Relaxed structures: AlP

In AlP, a fraction x of the Al atoms was replaced by Ga. Every composition used one cell of 8 atoms with 4 of these sites, and the atoms and the lattice relaxed.

AlP (F-43m), relaxed in MS2 (GPAW):
{"group": "F-43m", "cell": {"a": 5.475}, "sites": [["Al", "4a", 0, 0, 0], ["P", "4d", 0.25, 0.25, 0.75]]}

Al3GaP4 (P-43m), relaxed in PBEsol (VASP):
{"group": "P-43m", "cell": {"a": 5.464}, "sites": [["Al", "3c", 0, 0.5, 0.5], ["Ga", "1a", 0, 0, 0], ["P", "4e", 0.2499, 0.2499, 0.7501]]}

AlGaP2 (P-4m2), relaxed in MS2 (GPAW):
{"group": "P-4m2", "cell": {"a": 3.88, "c": 5.477}, "sites": [["Al", "1c", 0.5, 0.5, 0.5], ["Ga", "1a", 0, 0, 0], ["P", "2g", 0, 0.5, 0.2525]]}

AlGa3P4 (P-43m), relaxed in PBEsol (VASP):
{"group": "P-43m", "cell": {"a": 5.446}, "sites": [["Al", "1b", 0.5, 0.5, 0.5], ["Ga", "3d", 0, 0, 0.5], ["P", "4e", 0.2497, 0.2497, 0.2497]]}
